Crystal record: Ti4Ni7AgAl4 (P-43m)

This crystal was derived from TiCu2Al (Fm-3m) by replacing Cu by Ag, then replacing 87.5% of the Ag by Ni in an ordered pattern.

Our DFT code relaxed the cell in r2SCAN, with our DFT code's soft PAW datasets, plane waves to 500 eV, Gaussian smearing of 0.1 eV. A copy was also relaxed with the hybrid HSE06 (our DFT code), PBEsol (our DFT code) and the machine-learned potential SevenNet-0.

Computing times, on virtual CPUs of a shared AMD EPYC server
Method | k-points | One run
r2SCAN (our DFT code) | 5×5×5 | 51 s on 1 CPU
r2SCAN (VASP) | 5×5×5 | not given
PBEsol (our DFT code) | 5×5×5 | 28 s on 1 CPU
r2SCAN+rVV10 (our DFT code) | 5×5×5 | 42 s on 1 CPU
HSE06 (our DFT code) | 5×5×5 | 2 min on 6 CPUs
SevenNet-0 | n/a | under 1 s on 1 CPU
One run is the wall time to compute the 16-atom cell from scratch, at fixed geometry with those k-points, plus any analysis of its bands, orbitals and charges, which differs between methods.

The properties listed below are for a state with no moment on Ni. HSE06 tends to make a metal's bands too wide and its moments too large, so a GGA is often nearer to measurement. The density of states is a broadened average over interpolated bands, and can be 20% or more from the value at the Fermi level itself.

data_Ti4Ni7AgAl4
_symmetry_space_group_name_H-M 'P-43m'
_symmetry_Int_Tables_number 215
_cell_length_a 5.922
_cell_length_b 5.922
_cell_length_c 5.922
_cell_angle_alpha 90
_cell_angle_beta 90
_cell_angle_gamma 90
loop_
_atom_site_label
_atom_site_fract_x
_atom_site_fract_y
_atom_site_fract_z
Al1 0.2544 0.2544 0.2544
Ti1 0.2585 0.2585 0.7415
Ni1 0 0 0.5
Ni2 0.5 0.5 0.5
Ni3 0 0.5 0.5
Ag1 0 0 0

At 0 K, PBEsol finds no imaginary vibration at the zone centre, though SevenNet-0 finds it unstable, with imaginary vibration at the zone centre (down to 63i cm⁻¹).

Property | r2SCAN | HSE06 | PBEsol | SevenNet-0
Formation energy (eV/atom) | −0.539 | −0.533 | −0.550 | −0.562
Volume per atom (Å³) | 12.98 | 12.97 | 12.84 | 13.21
Bulk modulus (GPa) | n/a | n/a | 173 | n/a
Density of states within 0.4 eV of E_F (states/eV per atom) | 0.70 | 0.53 | 0.73 | n/a

It has no band gap in r2SCAN, and the states at the Fermi level are mainly Ti d and Ni d. It has none in HSE06 either. The force field EAM disagrees on the volume per atom, giving 14.46 Å³.